Relaxed structures: CoNiSi

In CoNiSi, every Co atom was replaced by Ge or Ru. Each began in the structure of CoNiSi, and the atoms and the lattice relaxed within its symmetry.

GeNiSi (F-43m), held on the lattice of CoNiSi, spin-polarized, relaxed in PBEsol (VASP):
{"group": "F-43m", "cell": {"a": 5.291}, "sites": [["Ge", "4d", 0.25, 0.25, 0.75], ["Ni", "4a", 0, 0, 0], ["Si", "4c", 0.25, 0.25, 0.25]]}
